Monoclinic Rb2MgThSe4 from first principles

This crystal was built from Rb2CaThSe4 (P2/m) by replacing Ca by Mg.

We optimised the atoms and lattice with plane-wave r2SCAN in our DFT code, keeping the symmetry. We then ran the hybrid HSE06 (VASP) on the result. For comparison we relaxed it with PBEsol (our DFT code) and r2SCAN+D3(BJ)+SOC (our DFT code).

Computing times, on virtual CPUs of a shared AMD EPYC server
Method | k-points | One run
r2SCAN (our DFT code) | 4×6×3 | 66 s on 1 CPU
PBEsol (our DFT code) | 4×6×3 | 33 s on 1 CPU
r2SCAN+D3(BJ)+SOC (our DFT code) | 4×6×3 | 50 s on 2 CPUs
TASK (VASP) | 4×6×3 | not given
HSE06 (VASP) | 2×4×2 | not given
DD-PBE0 (VASP) | 2×4×2 | not given
One run is the wall time to compute the 8-atom cell from scratch, at fixed geometry with those k-points, plus any analysis of its bands, orbitals and charges, which differs between methods. One run of DD-PBE0 (VASP) leaves out the run for its permittivity.

The crystal is monoclinic (P2/m). Its primitive cell in POSCAR format:
Rb2MgThSe4
1.0
7.2187 0 -0.0437
0 4.2926 0
-2.4744 0 7.9721
Mg Se Rb Th
1 4 2 1
Direct
0 0.5 0.5
0.2238 0 0.6889
0.7762 0 0.3111
0.2621 0.5 0.2998
0.7379 0.5 0.7002
0 0 0
0.5 0.5 0
0.5 0 0.5

Rb has 6 Se at 3.40 to 3.49 Å; Th has 6 Se at 2.89 to 2.93 Å; Mg has 6 Se at 2.86 to 2.88 Å.

Property | Method and value
Band gap (eV) | r2SCAN gives 2.33, HSE06 gives 2.69, PBEsol gives 1.84, r2SCAN+D3(BJ)+SOC gives 2.22
Formation energy (eV/atom) | r2SCAN gives −1.708, PBEsol gives −1.444, r2SCAN+D3(BJ)+SOC gives −1.719
Volume per atom (Å³) | r2SCAN gives 30.82, PBEsol gives 29.84, r2SCAN+D3(BJ)+SOC gives 30.18
Mean static permittivity | r2SCAN gives 12.7, PBEsol gives 13.1
Bulk modulus (GPa) | PBEsol gives 37
Harmonic-mean electron mass (m_e) | r2SCAN gives 0.775, PBEsol gives 0.703, r2SCAN+D3(BJ)+SOC gives 0.739

In r2SCAN the gap is direct; the valence edge is mainly Se p; the conduction edge is mainly Th d. TASK in the program VASP disagrees on the harmonic-mean electron mass, giving 1.207 m_e.

At 0 K, r2SCAN finds no imaginary vibration at the zone centre.